Relaxed structures: CsNa2CuTe2

In CsNa2CuTe2, every Te atom was replaced by S or Se. Each began in the structure of CsNa2CuTe2, and the atoms and the lattice relaxed within its symmetry.

CsNa2CuSe2 (P4mm), held on the lattice of CsNa2CuTe2, relaxed in PBEsol (VASP):
{"group": "P4mm", "cell": {"a": 5.281, "c": 7.668}, "sites": [["Cs", "1a", 0, 0, 0.3945], ["Cu", "1b", 0.5, 0.5, 0.5224], ["Na", "2c", 0, 0.5, 0.9965], ["Se", "1a", 0, 0, 0.8542], ["Se", "1b", 0.5, 0.5, 0.2361]]}
